Computed properties of Ru5Pt3Ag2 (Cmmm)

Ru5Pt3Ag2 was derived from Co5Pt3Ag2 (Cmmm; itself made from CoPt by substitution) by replacing Co by Ru.

Method
The DFT code relaxed the cell in PBE, with the DFT code's soft PAW datasets, plane waves to 420 eV, Gaussian smearing of 0.1 eV. A copy was also relaxed with the machine-learned potential PET-OMat-S.

Computing times, on virtual CPUs of a shared Intel Xeon (Granite Rapids) server
Method | k-points | One run
PBE | 8×8×8 | 2.1 min on 8 CPUs
PET-OMat-S | n/a | under 1 s on 1 CPU
One run is the wall time to compute the 10-atom cell from scratch, at fixed geometry with those k-points, plus any analysis of its bands, orbitals and charges, which differs between methods.

A machine-learned potential finds that this structure, once disturbed, distorts and gains at least 11 meV per atom. The density of states is a broadened average over interpolated bands, and can be 20% or more from the value at the Fermi level itself. Bulk Ru5Pt3Ag2 was computed with parallel spins. At its relaxed geometry under PBE, the lower of two antiparallel starts ends within 15 meV per magnetic atom, so the true order is left open.

Structure
The crystal is orthorhombic (Cmmm). Its primitive cell in POSCAR format:
Ru5Pt3Ag2
1.0
0 0 -3.9977
-3.8755 0 0
-1.9377 9.7145 0
Ru Ag Pt
5 2 3
Direct
0 0.7958 0.4084
0 0.4019 0.1961
0 0 0
0 0.5981 0.8039
0 0.2042 0.5916
0.5 0.8992 0.2016
0.5 0.1008 0.7984
0.5 0.2996 0.4009
0.5 0.5 0
0.5 0.7004 0.5991

Properties
Formation energy (eV/atom): PBE gives 0.363, PET-OMat-S gives 0.365
Spin moment per atom (μB): PBE gives 0.12
Volume per atom (Å³): PBE gives 15.05, PET-OMat-S gives 15.01
Bulk modulus (GPa): PET-OMat-S gives 213
Density of states at E_F (states/eV per atom): PBE gives 1.46

It has no band gap in PBE, and the states at the Fermi level are mainly Ru d.

Stability
At 0 K, PET-OMat-S finds it unstable, with imaginary vibration in a supercell of 40 atoms (down to 65i cm⁻¹). In PBE it is unstable against its elements.